Computed properties of LiLaAu2Zn2 (C2/m)

This crystal was built from MgLaAu2Zn2 (P-3m1) by replacing Mg by Li.

The DFT code relaxed the cell in r2SCAN, with the DFT code's soft PAW datasets, plane waves to 500 eV, Gaussian smearing of 0.1 eV. A copy was also relaxed with the hybrid HISS, PBEsol and the machine-learned potential SevenNet-l3i5.

Computing times, on virtual CPUs of a shared AMD EPYC server
Method | k-points | One run
r2SCAN | 10×10×6 | 1.8 min on 1 CPU
PBEsol | 10×10×6 | 69 s on 1 CPU
HISS | 8×8×5 | 77 s on 4 CPUs
SevenNet-l3i5 | n/a | under 1 s on 1 CPU
One run is the wall time to compute the 6-atom cell from scratch, at fixed geometry with those k-points, plus any analysis of its bands, orbitals and charges, which differs between methods.

To within 0.02 Å, the relaxed crystal has the higher symmetry P-3m1. In a test of crystals so near a higher symmetry, about one in twenty had stopped over 1 meV per atom short of its minimum. HISS tends to make a metal's bands too wide and its moments too large, so a GGA is often nearer to measurement. HISS is a doubly range-separated hybrid on PBE, with exact exchange only at middle range. The density of states is a broadened average over interpolated bands, and can be 20% or more from the value at the Fermi level itself.

data_LiLaAu2Zn2
_symmetry_space_group_name_H-M 'C2/m'
_symmetry_Int_Tables_number 12
_cell_length_a 7.809
_cell_length_b 4.508
_cell_length_c 6.751
_cell_angle_alpha 90
_cell_angle_beta 90.01
_cell_angle_gamma 90
loop_
_atom_site_label
_atom_site_fract_x
_atom_site_fract_y
_atom_site_fract_z
Li1 0 0 0.5
Zn1 0.6667 0 0.3214
La1 0 0 0
Au1 0.3334 0 0.2859

Property | r2SCAN | HISS | PBEsol | SevenNet-l3i5
Formation energy (eV/atom) | −0.609 | n/a | −0.545 | −0.552
Volume per atom (Å³) | 19.80 | 20.13 | 19.22 | 20.37
Bulk modulus (GPa) | 79 | n/a | 81 | n/a
Density of states at E_F (states/eV per atom) | 0.52 | 0.44 | 0.53 | n/a
Shear modulus (GPa) | 22 | n/a | 22 | n/a
Debye temperature from elasticity (K) | 188 | n/a | 188 | n/a
Highest phonon at Γ (cm⁻¹) | n/a | n/a | 307 | 222

It has no band gap in r2SCAN. It has none in HISS either.

At 0 K, PBEsol finds no imaginary vibration at the zone centre, though SevenNet-l3i5 finds almost no stiffness against one strain.